Relaxed structures: Pt

Films of Pt with (110) faces were cut to different thicknesses. Each has the bulk's composition, and bare surfaces. The in-plane lattice was held at the bulk's, and all atoms relaxed.

The (110) surface of Pt (I4/mmm), 7.1 Å film, relaxed in r2SCAN:
3
Lattice="2.7461 0.0035 0 -1.3437 2.3575 0 0 0 17.7425" pbc="T T F"
Pt -0.672 1.179 6.469
Pt 0 0 8.871
Pt -0.672 1.179 11.274

The (110) surface of Pt (I4/mmm), 7.1 Å film, relaxed in PBEsol:
3
Lattice="2.7288 -0.0003 0 -1.3384 2.3483 0 0 0 17.7425" pbc="T T F"
Pt -0.669 1.174 6.494
Pt 0 0 8.871
Pt -0.669 1.174 11.248

The (110) surface of Pt (I4/mmm), 11.9 Å film, relaxed in r2SCAN:
5
Lattice="2.7461 0.0035 0 -1.3437 2.3575 0 0 0 22.4849" pbc="T T F"
Pt -0.672 1.179 6.488
Pt 0 0 8.895
Pt -0.672 1.179 11.242
Pt 0 0 13.59
Pt -0.672 1.179 15.997

The (110) surface of Pt (I4/mmm), 11.9 Å film, relaxed in PBEsol:
5
Lattice="2.7288 -0.0003 0 -1.3384 2.3483 0 0 0 22.4849" pbc="T T F"
Pt -0.669 1.174 6.524
Pt 0 0 8.908
Pt -0.669 1.174 11.242
Pt 0 0 13.577
Pt -0.669 1.174 15.961

The (110) surface of Pt (I4/mmm), 16.6 Å film, relaxed in r2SCAN:
7
Lattice="2.7461 0.0035 0 -1.3437 2.3575 0 0 0 27.2274" pbc="T T F"
Pt -0.672 1.179 6.466
Pt 0 0 8.87
Pt -0.672 1.179 11.236
Pt 0 0 13.614
Pt -0.672 1.179 15.991
Pt 0 0 18.357
Pt -0.672 1.179 20.761

The (110) surface of Pt (I4/mmm), 16.6 Å film, relaxed in PBEsol:
7
Lattice="2.7288 -0.0003 0 -1.3384 2.3483 0 0 0 27.2274" pbc="T T F"
Pt -0.669 1.174 6.52
Pt 0 0 8.9
Pt -0.669 1.174 11.251
Pt 0 0 13.614
Pt -0.669 1.174 15.976
Pt 0 0 18.327
Pt -0.669 1.174 20.708

The (110) surface of Pt (I4/mmm), 21.3 Å film, relaxed in r2SCAN:
9
Lattice="2.7461 0.0035 0 -1.3437 2.3575 0 0 0 31.9699" pbc="T T F"
Pt -0.672 1.179 6.452
Pt 0 0 8.855
Pt -0.672 1.179 11.217
Pt 0 0 13.593
Pt -0.672 1.179 15.985
Pt 0 0 18.377
Pt -0.672 1.179 20.753
Pt 0 0 23.114
Pt -0.672 1.179 25.518

The (110) surface of Pt (I4/mmm), 21.3 Å film, relaxed in PBEsol:
9
Lattice="2.7288 -0.0003 0 -1.3384 2.3483 0 0 0 31.9699" pbc="T T F"
Pt -0.669 1.174 6.523
Pt 0 0 8.903
Pt -0.669 1.174 11.25
Pt 0 0 13.61
Pt -0.669 1.174 15.985
Pt 0 0 18.36
Pt -0.669 1.174 20.72
Pt 0 0 23.066
Pt -0.669 1.174 25.447
